Computed properties of Sr2Ag4AlPbGe2 (C2)

Sr2Ag4AlPbGe2 was derived from SrAg2GaGe (Imm2) by replacing Ga by Pb, then replacing 50% of the Pb by Al in an ordered pattern.

r2SCAN: meta-GGA DFT, gave the structure
PBEsol: plane-wave DFT, relaxed for itself
PET-MAD-S 1.6: machine-learned potential, relaxed for itself

Computing times, on virtual CPUs of a shared Intel Xeon server
Method | k-points | One run
r2SCAN | 5×5×5 | 3.8 min on 2 CPUs
PBEsol | 5×5×5 | 5 min on 1 CPU
r2SCAN+rVV10 | 5×5×5 | 3.7 min on 1 CPU
HSE06 | 5×5×5 | 3.6 min on 8 CPUs
PET-MAD-S 1.6 | n/a | under 1 s on 1 CPU
One run is the wall time to compute the 10-atom cell from scratch, at fixed geometry with those k-points, plus any analysis of its bands, orbitals and charges, which differs between methods.

The density of states is a broadened average over interpolated bands, and can be 20% or more from the value at the Fermi level itself.

The crystal is monoclinic (C2). Its primitive cell in JSON:
{"lattice_angstrom": [[4.2631, 4.5249, 0.0], [4.2461, -4.5088, 0.0], [-2.1315, -2.2625, -5.9676]], "species": ["Al", "Pb", "Ge", "Ge", "Sr", "Sr", "Ag", "Ag", "Ag", "Ag"], "fractional": [[0.0069, 0.75, 0.5137], [0.4904, 0.25, 0.4807], [0.3821, 0.9879, 0.7875], [0.9054, 0.5121, 0.7875], [0.9939, 0.0091, 0.9901], [0.4963, 0.4909, 0.9901], [0.0849, 0.528, 0.2227], [0.6378, 0.972, 0.2227], [0.5198, 0.75, 0.5396], [0.0192, 0.25, 0.5384]]}

Formation energy (eV/atom): r2SCAN gives −0.317, PBEsol gives −0.311, PET-MAD-S 1.6 gives −0.331
Volume per atom (Å³): r2SCAN gives 22.94, PBEsol gives 22.22, PET-MAD-S 1.6 gives 23.05
Bulk modulus (GPa): PBEsol gives 64, PET-MAD-S 1.6 gives 57
Density of states within 0.4 eV of E_F (states/eV per atom): r2SCAN gives 0.32, PBEsol gives 0.36

It has no band gap in r2SCAN. It has none in HSE06 either.

At 0 K, r2SCAN finds no imaginary vibration at the zone centre. Its r2SCAN energy of mixing from SrAg2PbGe and SrAg2AlGe in the Imm2 structure is −7 meV/atom.